Crystal record: Mo5Fe3 (Cmmm)

This crystal was built from Mo5Cr3 (Cmmm) by replacing Cr by Fe.

Method
PBEsol: plane-wave DFT (VASP), gave the structure
MACE-MPA-0: machine-learned potential, relaxed for itself
r2SCAN: meta-GGA DFT (GPAW), at the PBEsol geometry
TASK: meta-GGA DFT (VASP), at the PBEsol geometry

Computing times, on virtual CPUs of a shared Intel Xeon server
Method | k-points | One run
PBEsol (VASP) | 7×7×9 | not given
r2SCAN (GPAW) | 7×7×9 | 6.9 min on 8 CPUs
TASK (VASP) | 7×7×9 | not given
MACE-MPA-0 | n/a | under 1 s on 1 CPU
One run is the wall time to compute the 8-atom cell from scratch, at fixed geometry with those k-points, plus any analysis of its bands, orbitals and charges, which differs between methods.

TASK is a meta-GGA for band gaps, whose exchange depends strongly on the kinetic energy density, with LDA correlation. The density of states is a broadened average over interpolated bands, and can be 20% or more from the value at the Fermi level itself. Bulk Mo5Fe3 was computed with parallel spins. At its relaxed geometry under PBEsol, one antiparallel start ends about 50 meV per magnetic atom higher, and no other order was tried.

Structure
data_Mo5Fe3
_symmetry_space_group_name_H-M 'Cmmm'
_symmetry_Int_Tables_number 65
_cell_length_a 6.022
_cell_length_b 8.545
_cell_length_c 4.264
_cell_angle_alpha 90
_cell_angle_beta 90
_cell_angle_gamma 90
loop_
_atom_site_label
_atom_site_fract_x
_atom_site_fract_y
_atom_site_fract_z
Fe1 0 0.5 0
Fe2 0 0.252 0.5
Mo1 0 0 0
Mo2 0.25 0.25 0
Mo3 0.2573 0 0.5

Properties
Property | Method and value
Formation energy (eV/atom) | PBEsol gives 0.152, MACE-MPA-0 gives 0.165
Spin moment per atom (μB) | PBEsol gives 0.72, r2SCAN gives 0.81, TASK gives 0.87
Volume per atom (Å³) | PBEsol gives 13.72, MACE-MPA-0 gives 14.18
Bulk modulus (GPa) | MACE-MPA-0 gives 223
Density of states at E_F (states/eV per atom) | PBEsol gives 0.89, r2SCAN gives 0.71, TASK gives 0.66

It has no band gap in PBEsol, and the states at the Fermi level are mainly Mo d and Fe d.

Stability
At 0 K, MACE-MPA-0 finds a vibration that is very soft or unstable. In PBEsol it is unstable against its elements.